Relaxed structures: Au2AgSn

One point defect at a time was put into Au2AgSn: Au-on-Ag antisite; Au vacancy. The perfect cell has 32 atoms. Its lattice was held, and the atoms relaxed.

A neutral Au-on-Ag antisite in Au2AgSn (P4/mmm), 32-atom cell, relaxed in r2SCAN:
{"group": "I4/mmm", "cell": {"a": 10.335, "c": 11.58}, "sites": [["Ag", "2b", 0, 0, 0.5], ["Ag", "4c", 0, 0.5, 0], ["Ag", "8h", 0.2492, 0.2492, 0.5], ["Au", "2a", 0, 0, 0], ["Au", "16n", 0, 0.2491, 0.3785], ["Au", "16n", 0, 0.2516, 0.1216], ["Sn", "4d", 0, 0.5, 0.25], ["Sn", "4e", 0, 0, 0.2472], ["Sn", "8f", 0.25, 0.25, 0.25]]}

A neutral Au-on-Ag antisite in Au2AgSn (P4/mmm), 32-atom cell, relaxed in PBEsol:
{"group": "I4/mmm", "cell": {"a": 10.183, "c": 11.539}, "sites": [["Ag", "2b", 0, 0, 0.5], ["Ag", "4c", 0, 0.5, 0], ["Ag", "8h", 0.2494, 0.2494, 0.5], ["Au", "2a", 0, 0, 0], ["Au", "16n", 0, 0.2495, 0.3789], ["Au", "16n", 0, 0.2511, 0.1212], ["Sn", "4d", 0, 0.5, 0.25], ["Sn", "4e", 0, 0, 0.2487], ["Sn", "8f", 0.25, 0.25, 0.25]]}

A neutral Au vacancy in Au2AgSn (P4/mmm), 32-atom cell, relaxed in r2SCAN:
{"group": "I4mm", "cell": {"a": 10.335, "c": 11.58}, "sites": [["Ag", "8d", 0, 0.2417, 0.9972], ["Ag", "8d", 0, 0.2499, 0.5003], ["Au", "2a", 0, 0, 0.1234], ["Au", "2a", 0, 0, 0.385], ["Au", "2a", 0, 0, 0.6303], ["Au", "4b", 0, 0.5, 0.1255], ["Au", "4b", 0, 0.5, 0.3828], ["Au", "8c", 0.2457, 0.2457, 0.8763], ["Au", "8c", 0.2462, 0.2462, 0.1186], ["Sn", "8d", 0, 0.2457, 0.7486], ["Sn", "8d", 0, 0.2498, 0.2504]]}

A neutral Au vacancy in Au2AgSn (P4/mmm), 32-atom cell, relaxed in PBEsol:
{"group": "I4mm", "cell": {"a": 10.183, "c": 11.539}, "sites": [["Ag", "8d", 0, 0.2432, 0.9973], ["Ag", "8d", 0, 0.2497, 0.5008], ["Au", "2a", 0, 0, 0.12], ["Au", "2a", 0, 0, 0.3829], ["Au", "2a", 0, 0, 0.6269], ["Au", "4b", 0, 0.5, 0.1242], ["Au", "4b", 0, 0.5, 0.382], ["Au", "8c", 0.247, 0.247, 0.119], ["Au", "8c", 0.2474, 0.2474, 0.8776], ["Sn", "8d", 0, 0.2456, 0.75], ["Sn", "8d", 0, 0.2495, 0.2501]]}
